Crystal record: Sb5Ga2P6As (R3m)

Sb5Ga2P6As was derived from In5Ga2P6As (R3m; itself made from InP by substitution) by replacing In by Sb.

Method
The geometry is from PBEsol (VASP, 450 eV cutoff) under symmetry constraints. Values from the machine-learned potential SevenNet-l3i5 follow a separate relaxation.

Computing times, on virtual CPUs of a shared AMD EPYC server
Method | k-points | One run
PBEsol (VASP) | 8×8×8 | 3.8 min on 4 CPUs
r2SCAN (VASP) | 8×8×8 | 3.7 min on 8 CPUs
HSE06 (VASP) | 4×4×4 | 91 min on 16 CPUs
SevenNet-l3i5 | n/a | under 1 s on 1 CPU
One run is the wall time to compute the 14-atom cell from scratch, at fixed geometry with those k-points, plus any analysis of its bands, orbitals and charges, which differs between methods. Semilocal runs correct the energies, forces and stresses of HSE06 (VASP) for a coarse k-mesh, and a single run's time leaves them out.

The cell's proportions changed by 44% as it relaxed. A machine-learned potential finds that this structure, once disturbed, distorts and gains at least 74 meV per atom. The formation energy's elemental references include orthorhombic P.

Structure
The crystal is trigonal (R3m). Its primitive cell in extended XYZ format, in Å:
14
Lattice="1.8933 3.2793 0 -1.8933 3.2793 0 0 -2.1862 31.3338" pbc="T T T"
P 0 4.372 28.158
P 0 0 23.153
P 0 4.372 14.661
P 0 0 9.682
P 0 2.186 4.905
P 0 4.372 1.756
Ga 0 2.186 22.497
Ga 0 4.372 4.21
As 0 2.186 19.855
Sb 0 0 0.36
Sb 0 0 26.742
Sb 0 4.372 18.336
Sb 0 0 13.251
Sb 0 2.186 8.269

Properties
Property | PBEsol | SevenNet-l3i5
Formation energy (eV/atom) | 0.134 | 0.012
Volume per atom (Å³) | 27.79 | 28.98

It has no band gap in PBEsol. It has none in HSE06 either.

Stability
At 0 K, SevenNet-l3i5 finds a vibration that is very soft or unstable. In PBEsol it is unstable against its elements.